Relaxed structures: Mo3Pt2Cu3

One point defect at a time was put into Mo3Pt2Cu3: Cu vacancy (next to 4 Cu, 4 Mo and 4 Pt); Mo-on-Cu antisite (next to 4 Cu, 4 Mo and 4 Pt). The perfect cell has 32 atoms. Its lattice was held, and the atoms relaxed.

Mo3Pt2Cu3 (P-4m2), relaxed in r2SCAN+SOC:
{"group": "P-4m2", "cell": {"a": 3.888, "c": 7.448}, "sites": [["Cu", "1c", 0.5, 0.5, 0.5], ["Cu", "2g", 0, 0.5, 0.7459], ["Mo", "1b", 0.5, 0.5, 0], ["Mo", "2g", 0, 0.5, 0.2486], ["Pt", "1a", 0, 0, 0], ["Pt", "1d", 0, 0, 0.5]]}

A neutral Cu vacancy (next to 4 Cu, 4 Mo and 4 Pt) in Mo3Pt2Cu3 (P-4m2), 32-atom cell, relaxed in r2SCAN:
{"group": "I-4m2", "cell": {"a": 7.776, "c": 14.908}, "sites": [["Cu", "2d", 0, 0.5, 0.75], ["Cu", "4e", 0, 0, 0.2496], ["Cu", "8i", 0, 0.2495, 0.1283], ["Cu", "8i", 0, 0.2499, 0.6263], ["Mo", "2a", 0, 0, 0], ["Mo", "2b", 0, 0, 0.5], ["Mo", "4f", 0, 0.5, 0.0021], ["Mo", "8i", 0, 0.2498, 0.8763], ["Mo", "8i", 0, 0.2541, 0.3728], ["Pt", "8g", 0.2493, 0.2493, 0.5], ["Pt", "8h", 0.2481, 0.2519, 0.75]]}

A neutral Cu vacancy (next to 4 Cu, 4 Mo and 4 Pt) in Mo3Pt2Cu3 (P-4m2), 32-atom cell, relaxed in PBEsol:
{"group": "I-4m2", "cell": {"a": 7.707, "c": 14.922}, "sites": [["Cu", "2d", 0, 0.5, 0.75], ["Cu", "4e", 0, 0, 0.2497], ["Cu", "8i", 0, 0.2496, 0.1278], ["Cu", "8i", 0, 0.2497, 0.6259], ["Mo", "2a", 0, 0, 0], ["Mo", "2b", 0, 0, 0.5], ["Mo", "4f", 0, 0.5, 0.0018], ["Mo", "8i", 0, 0.2499, 0.8761], ["Mo", "8i", 0, 0.2543, 0.3724], ["Pt", "8g", 0.2493, 0.2493, 0.5], ["Pt", "8h", 0.2484, 0.2516, 0.75]]}

A neutral Cu vacancy (next to 4 Cu, 4 Mo and 4 Pt) in Mo3Pt2Cu3 (P-4m2), 32-atom cell, relaxed in r2SCAN+SOC:
{"group": "I-4m2", "cell": {"a": 7.775, "c": 14.896}, "sites": [["Cu", "2c", 0, 0.5, 0.25], ["Cu", "4e", 0, 0, 0.2504], ["Cu", "8i", 0, 0.2496, 0.6285], ["Cu", "8i", 0, 0.2499, 0.1264], ["Mo", "2a", 0, 0, 0], ["Mo", "2b", 0, 0, 0.5], ["Mo", "4f", 0, 0.5, 0.5021], ["Mo", "8i", 0, 0.2498, 0.3763], ["Mo", "8i", 0, 0.2542, 0.8725], ["Pt", "8g", 0.2492, 0.2492, 0], ["Pt", "8h", 0.248, 0.252, 0.25]]}

A neutral Mo-on-Cu antisite (next to 4 Cu, 4 Mo and 4 Pt) in Mo3Pt2Cu3 (P-4m2), 32-atom cell, relaxed in r2SCAN:
{"group": "I-4m2", "cell": {"a": 7.776, "c": 14.908}, "sites": [["Cu", "2d", 0, 0.5, 0.75], ["Cu", "4e", 0, 0, 0.2485], ["Cu", "8i", 0, 0.2458, 0.1276], ["Cu", "8i", 0, 0.248, 0.6256], ["Mo", "2a", 0, 0, 0], ["Mo", "2b", 0, 0, 0.5], ["Mo", "2c", 0, 0.5, 0.25], ["Mo", "4f", 0, 0.5, 0.0029], ["Mo", "8i", 0, 0.2493, 0.3734], ["Mo", "8i", 0, 0.2539, 0.8776], ["Pt", "8g", 0.2484, 0.2484, 0.5], ["Pt", "8h", 0.2446, 0.2554, 0.75]]}

A neutral Mo-on-Cu antisite (next to 4 Cu, 4 Mo and 4 Pt) in Mo3Pt2Cu3 (P-4m2), 32-atom cell, relaxed in PBEsol:
{"group": "I-4m2", "cell": {"a": 7.707, "c": 14.922}, "sites": [["Cu", "2d", 0, 0.5, 0.75], ["Cu", "4e", 0, 0, 0.2484], ["Cu", "8i", 0, 0.2464, 0.1272], ["Cu", "8i", 0, 0.2481, 0.6254], ["Mo", "2a", 0, 0, 0], ["Mo", "2b", 0, 0, 0.5], ["Mo", "2c", 0, 0.5, 0.25], ["Mo", "4f", 0, 0.5, 0.0022], ["Mo", "8i", 0, 0.249, 0.3734], ["Mo", "8i", 0, 0.2538, 0.8772], ["Pt", "8g", 0.2486, 0.2486, 0.5], ["Pt", "8h", 0.2449, 0.2551, 0.75]]}

A neutral Mo-on-Cu antisite (next to 4 Cu, 4 Mo and 4 Pt) in Mo3Pt2Cu3 (P-4m2), 32-atom cell, relaxed in r2SCAN+SOC:
{"group": "I-4m2", "cell": {"a": 7.775, "c": 14.896}, "sites": [["Cu", "2c", 0, 0.5, 0.25], ["Cu", "4e", 0, 0, 0.2514], ["Cu", "8i", 0, 0.2458, 0.6275], ["Cu", "8i", 0, 0.2479, 0.1258], ["Mo", "2a", 0, 0, 0], ["Mo", "2b", 0, 0, 0.5], ["Mo", "2d", 0, 0.5, 0.75], ["Mo", "4f", 0, 0.5, 0.5028], ["Mo", "8i", 0, 0.2494, 0.8735], ["Mo", "8i", 0, 0.2538, 0.3775], ["Pt", "8g", 0.2485, 0.2485, 0], ["Pt", "8h", 0.2449, 0.2551, 0.25]]}
